Computed properties of ThTlAuSe3 (Cmcm)

This crystal was built from ThTlCuSe3 (Cmcm) by replacing Cu by Au.

How was it computed?
The geometry is from r2SCAN (VASP, 520 eV cutoff) under symmetry constraints. Single-point runs followed with the hybrid HSE06 (VASP). Values from PBEsol (VASP) follow a separate relaxation.

Computing times, on virtual CPUs of a shared Intel Xeon server
Method | k-points | One run
r2SCAN (VASP) | 6×6×2 | 4.2 min on 16 CPUs
PBEsol (VASP) | 6×6×2 | 2.9 min on 4 CPUs
LAK (VASP) | 6×6×2 | 15 min on 6 CPUs
Hartree-Fock (VASP) | 3×3×1 | 7.5 min on 8 CPUs
HSE06 (VASP) | 3×3×1 | 4.6 min on 8 CPUs
One run is the wall time to compute the 12-atom cell from scratch, at fixed geometry with those k-points, plus any analysis of its bands, orbitals and charges, which differs between methods.

Spin-orbit coupling is left out of the properties listed below, though the crystal holds Th and Tl. Optical values are for the mean permittivity over polarisations, from direct transitions, broadened by 0.1 eV or more, and lack excitons, local fields and phonons. They have a k-mesh of their own (8×8×4), which can leave them a few per cent off. For HSE06 they come from the transitions of r2SCAN, all moved by the difference between the direct gaps, which can jump by a few tenths of an eV where that gap changes its k-point or its bands. The onset of absorption is not the band gap. In tests on known crystals, it was typically 23% too low in PBEsol and 8% too low in r2SCAN, but 9% too high with the hybrid HSE06. In tests on transparent crystals, the index at 589 nm was typically 11% too high in PBEsol and 6% too high in r2SCAN, and 3 or 4% off with the hybrid HSE06.

Where are the atoms?
data_ThTlAuSe3
_symmetry_space_group_name_H-M 'Cmcm'
_symmetry_Int_Tables_number 63
_cell_length_a 4.259
_cell_length_b 14.555
_cell_length_c 10.949
_cell_angle_alpha 90
_cell_angle_beta 90
_cell_angle_gamma 90
loop_
_atom_site_label
_atom_site_fract_x
_atom_site_fract_y
_atom_site_fract_z
Au1 0 0.458 0.25
Se1 0 0.0739 0.25
Se2 0 0.3653 0.0483
Tl1 0 0.2476 0.75
Th1 0 0 0

What is known of its stability?
At 0 K, the machine-learned potential MACE-MPA-0 finds no imaginary vibration in a supercell of 48 atoms.

What does the calculation predict?
Property | r2SCAN | HSE06 | PBEsol
Band gap (eV) | 1.93 | 2.24 | 1.44
Formation energy (eV/atom) | −1.183 | n/a | −0.991
Volume per atom (Å³) | 28.28 | n/a | 26.73
Onset of strong absorption (10 per μm), in eV | 2.46 | 2.88 | 2.08
Reflectance at 589 nm (%) | 31.8 | 27.5 | 39.7
Refractive index at 589 nm | 3.58 | 3.21 | 4.35

In r2SCAN the gap is indirect; the valence edge is mainly Se p and Au d. Hartree-Fock typically makes a semiconductor's gap 5.9 eV too wide. Hartree-Fock in the program VASP disagrees on the band gap, giving 7.22 eV.